Tetragonal NbNiPd from first principles

NbNiPd was modelled from NbPd2 (Immm) by replacing 50% of the Pd by Co in an ordered pattern, then replacing Co by Ni.

Our DFT code relaxed the cell in r2SCAN, with our DFT code's soft PAW datasets, plane waves to 500 eV, Gaussian smearing of 0.1 eV. A copy was also relaxed with the hybrid HSE06 (our DFT code) and PBEsol (our DFT code).

Computing times, on virtual CPUs of a shared AMD EPYC server
Method | k-points | One run
r2SCAN (our DFT code) | 12×12×12 | 64 s on 1 CPU
PBEsol (our DFT code) | 12×12×12 | 24 s on 1 CPU
r2SCAN+rVV10 (our DFT code) | 12×12×12 | 36 s on 1 CPU
SCAN+rVV10 (VASP) | 12×12×12 | not given
HSE06 (our DFT code) | 10×10×10 | 50 s on 4 CPUs
RPA@r2SCAN (VASP) | n/a | not given
One run is the wall time to compute the 3-atom cell from scratch, at fixed geometry with those k-points, plus any analysis of its bands, orbitals and charges, which differs between methods. The RPA's time for a cell covers about twenty starts of its program, on the primitive cell and several k-meshes, which count as one run.

The properties listed below are for a state with no moment on Ni. HSE06 tends to make a metal's bands too wide and its moments too large, so a GGA is often nearer to measurement. The density of states is a broadened average over interpolated bands, and can be 20% or more from the value at the Fermi level itself.

The crystal is tetragonal (I4mm). Its primitive cell in fractional coordinates:
a, b, c = 3.247, 3.247, 4.72 Å; α, β, γ = 110.12°, 69.88°, 90°
Nb 0.991 0.009 0.018
Ni 0.3406 0.6594 0.3188
Pd 0.6684 0.3316 0.6632

At 0 K, r2SCAN finds no imaginary vibration at the zone centre, though PBEsol finds almost no stiffness against one strain. The RPA's numerical error is about 5 meV per atom in a crystal with a clear gap and 15 in one without, or at times three times that, so it doesn't resolve smaller differences. Its formation energies count from magnetic elements whose own energies can be 0.1 to 0.2 eV per atom off. In RPA@r2SCAN (VASP), at the r2SCAN geometry, this crystal's formation energy from the elements is −0.312 eV/atom.

Property | Method and value
Formation energy (eV/atom) | r2SCAN gives −0.288, HSE06 gives −0.344, PBEsol gives −0.310
Volume per atom (Å³) | r2SCAN gives 14.49, HSE06 gives 14.37, PBEsol gives 14.23
Bulk modulus (GPa) | HSE06 gives 214
Density of states at E_F (states/eV per atom) | r2SCAN gives 0.58, HSE06 gives 0.38, PBEsol gives 0.68
Shear modulus (GPa) | HSE06 gives 65
Highest phonon at Γ (cm⁻¹) | r2SCAN gives 219, HSE06 gives 233, PBEsol gives 219

It has no band gap in r2SCAN, and the states at the Fermi level are mainly Nb d and Ni d. It has none in HSE06 either.